Relaxed structures: Sc4HfNi5

One point defect at a time was put into Sc4HfNi5: Hf vacancy; Sc-on-Hf antisite. The perfect cell has 40 atoms. Its lattice was held, and the atoms relaxed.

A neutral Hf vacancy in Sc4HfNi5 (P4/mmm), 40-atom cell, relaxed in r2SCAN:
{"group": "I4/mmm", "cell": {"a": 6.287, "c": 31.772}, "sites": [["Hf", "2b", 0, 0, 0.5], ["Hf", "4c", 0, 0.5, 0], ["Ni", "8f", 0.25, 0.25, 0.25], ["Ni", "16m", 0.2328, 0.2328, 0.4513], ["Ni", "16m", 0.2411, 0.2411, 0.1482], ["Sc", "4e", 0, 0, 0.0897], ["Sc", "4e", 0, 0, 0.1984], ["Sc", "4e", 0, 0, 0.3002], ["Sc", "4e", 0, 0, 0.3987], ["Sc", "8g", 0, 0.5, 0.1], ["Sc", "8g", 0, 0.5, 0.1998]]}

A neutral Hf vacancy in Sc4HfNi5 (P4/mmm), 40-atom cell, relaxed in PBEsol:
{"group": "I4/mmm", "cell": {"a": 6.242, "c": 31.523}, "sites": [["Hf", "2b", 0, 0, 0.5], ["Hf", "4c", 0, 0.5, 0], ["Ni", "8f", 0.25, 0.25, 0.25], ["Ni", "16m", 0.2336, 0.2336, 0.451], ["Ni", "16m", 0.2407, 0.2407, 0.1484], ["Sc", "4e", 0, 0, 0.0901], ["Sc", "4e", 0, 0, 0.1986], ["Sc", "4e", 0, 0, 0.3002], ["Sc", "4e", 0, 0, 0.3985], ["Sc", "8g", 0, 0.5, 0.1002], ["Sc", "8g", 0, 0.5, 0.1998]]}

A neutral Sc-on-Hf antisite in Sc4HfNi5 (P4/mmm), 40-atom cell, relaxed in r2SCAN:
{"group": "I4/mmm", "cell": {"a": 6.287, "c": 31.772}, "sites": [["Hf", "2b", 0, 0, 0.5], ["Hf", "4c", 0, 0.5, 0], ["Ni", "8f", 0.25, 0.25, 0.25], ["Ni", "16m", 0.2451, 0.2451, 0.4526], ["Ni", "16m", 0.2484, 0.2484, 0.1499], ["Sc", "2a", 0, 0, 0], ["Sc", "4e", 0, 0, 0.0996], ["Sc", "4e", 0, 0, 0.2], ["Sc", "4e", 0, 0, 0.2998], ["Sc", "4e", 0, 0, 0.3992], ["Sc", "8g", 0, 0.5, 0.1003], ["Sc", "8g", 0, 0.5, 0.2001]]}

A neutral Sc-on-Hf antisite in Sc4HfNi5 (P4/mmm), 40-atom cell, relaxed in PBEsol:
{"group": "I4/mmm", "cell": {"a": 6.242, "c": 31.523}, "sites": [["Hf", "2b", 0, 0, 0.5], ["Hf", "4c", 0, 0.5, 0], ["Ni", "8f", 0.25, 0.25, 0.25], ["Ni", "16m", 0.2456, 0.2456, 0.4523], ["Ni", "16m", 0.2485, 0.2485, 0.15], ["Sc", "2a", 0, 0, 0], ["Sc", "4e", 0, 0, 0.0998], ["Sc", "4e", 0, 0, 0.2001], ["Sc", "4e", 0, 0, 0.2998], ["Sc", "4e", 0, 0, 0.399], ["Sc", "8g", 0, 0.5, 0.1005], ["Sc", "8g", 0, 0.5, 0.2001]]}
